Relaxed structures: Zr2TiN3

The amount of Hf in Zr2TiN3 was varied, by putting it in place of one Zr atom in cells of 24 and 12 atoms. In each cell the atoms and the lattice relaxed.

Hf substituting for Zr in Zr2TiN3 (P-3m1), 12.5% Hf, relaxed in PBEsol (VASP):
{"group": "P3m1", "cell": {"a": 6.296, "c": 7.66}, "sites": [["Hf", "1a", 0, 0, 0.3252], ["N", "1a", 0, 0, 0.8477], ["N", "1b", "1/3", "2/3", 0.152], ["N", "1c", "2/3", "1/3", 0.5], ["N", "3d", 0.0001, 0.5001, 0.8483], ["N", "3d", 0.1644, 0.3287, 0.4976], ["N", "3d", 0.3284, 0.1642, 0.1545], ["Ti", "1c", "2/3", "1/3", 0.9999], ["Ti", "3d", 0.1673, 0.3346, 0.9996], ["Zr", "1b", "1/3", "2/3", 0.674], ["Zr", "3d", 0.3339, 0.167, 0.6755], ["Zr", "3d", 0.5, 0.0001, 0.3249]]}

Hf substituting for Zr in Zr2TiN3 (P-3m1), 25% Hf, relaxed in PBEsol (VASP) (doubtful):
12
Lattice="3.1437 0 0 -1.5718 2.7225 0 0 0 15.3088" pbc="T T T"
Ti 0 0 0
N 0 1.815 1.22
Hf 1.572 0.908 2.487
N 0 0 3.767
Zr 0 1.815 5.156
N 1.572 0.908 6.483
Ti 0 0 7.639
N 0 1.815 8.814
Zr 1.572 0.908 10.143
N 0 0 11.486
Zr 0 1.815 12.838
N 1.572 0.908 14.168
